Relaxed structures: TlGaSeTe

A uniaxial stress strained TlGaSeTe along [100]. Positive strain is tensile. Indices refer to the conventional cell of the ordered crystal (Fmmm). On the tetragonal axes of the simpler crystal in which Se and Te aren't told apart, [100] is of the type <001>. The atoms and the rest of the lattice relaxed, so that the only stress is the imposed one.

TlGaSeTe (Fmmm), relaxed in PBE (GPAW):
{"group": "Fmmm", "cell": {"a": 6.74, "b": 11.832, "c": 12.083}, "sites": [["Ga", "8g", 0.2377, 0, 0], ["Se", "8i", 0, 0, 0.1563], ["Te", "8h", 0, 0.1702, 0.5], ["Tl", "8f", 0.25, 0.25, 0.25]]}

TlGaSeTe (Fmmm), -2% uniaxial strain along [100], relaxed in PBE (GPAW):
{"group": "Fmmm", "cell": {"a": 6.606, "b": 11.883, "c": 12.152}, "sites": [["Ga", "8g", 0.2382, 0, 0], ["Se", "8i", 0, 0, 0.1568], ["Te", "8h", 0, 0.1711, 0.5], ["Tl", "8f", 0.25, 0.25, 0.25]]}

TlGaSeTe (Fmmm), -1% uniaxial strain along [100], relaxed in PBE (GPAW):
{"group": "Fmmm", "cell": {"a": 6.673, "b": 11.856, "c": 12.117}, "sites": [["Ga", "8g", 0.238, 0, 0], ["Se", "8i", 0, 0, 0.1565], ["Te", "8h", 0, 0.1707, 0.5], ["Tl", "8f", 0.25, 0.25, 0.25]]}

TlGaSeTe (Fmmm), +1% uniaxial strain along [100], relaxed in PBE (GPAW):
{"group": "Fmmm", "cell": {"a": 6.808, "b": 11.81, "c": 12.049}, "sites": [["Ga", "8g", 0.2374, 0, 0], ["Se", "8i", 0, 0, 0.1561], ["Te", "8h", 0, 0.1697, 0.5], ["Tl", "8f", 0.25, 0.25, 0.25]]}

TlGaSeTe (Fmmm), +2% uniaxial strain along [100], relaxed in PBE (GPAW):
{"group": "Fmmm", "cell": {"a": 6.875, "b": 11.789, "c": 12.016}, "sites": [["Ga", "8g", 0.2371, 0, 0], ["Se", "8i", 0, 0, 0.1558], ["Te", "8h", 0, 0.1692, 0.5], ["Tl", "8f", 0.25, 0.25, 0.25]]}

TlGaSeTe (Fmmm), +2% uniaxial strain along [100], other dimensions held, relaxed in PBE (GPAW):
{"group": "Fmmm", "cell": {"a": 6.875, "b": 11.832, "c": 12.083}, "sites": [["Ga", "8g", 0.2372, 0, 0], ["Se", "8i", 0, 0, 0.155], ["Te", "8h", 0, 0.1688, 0.5], ["Tl", "8f", 0.25, 0.25, 0.25]]}
